Relaxed structures: MgCu2Sn

In MgCu2Sn, one Sn atom in 6 was replaced by Pb or Bi. All runs used one cell of 24 atoms, in which the atoms and the lattice relaxed.

Pb substituting for Sn in MgCu2Sn (P63/mmc), 1 in 6, relaxed in PBE (Quantum ESPRESSO):
{"group": "P-62m", "cell": {"a": 7.814, "c": 7.816}, "sites": [["Cu", "2e", 0, 0, 0.3462], ["Cu", "4h", "1/3", "2/3", 0.3402], ["Cu", "6i", 0, 0.6552, 0.1603], ["Mg", "6i", 0, 0.3287, 0.2516], ["Pb", "1a", 0, 0, 0], ["Sn", "2c", "1/3", "2/3", 0], ["Sn", "3g", 0, 0.6648, 0.5]]}

Bi substituting for Sn in MgCu2Sn (P63/mmc), 1 in 6, relaxed in PBE (Quantum ESPRESSO):
{"group": "P-62m", "cell": {"a": 7.793, "c": 7.922}, "sites": [["Bi", "1b", 0, 0, 0.5], ["Cu", "2e", 0, 0, 0.1496], ["Cu", "4h", "1/3", "2/3", 0.1603], ["Cu", "6i", 0, 0.651, 0.3394], ["Mg", "6i", 0, 0.3268, 0.2442], ["Sn", "2d", "1/3", "2/3", 0.5], ["Sn", "3f", 0, 0.6622, 0]]}
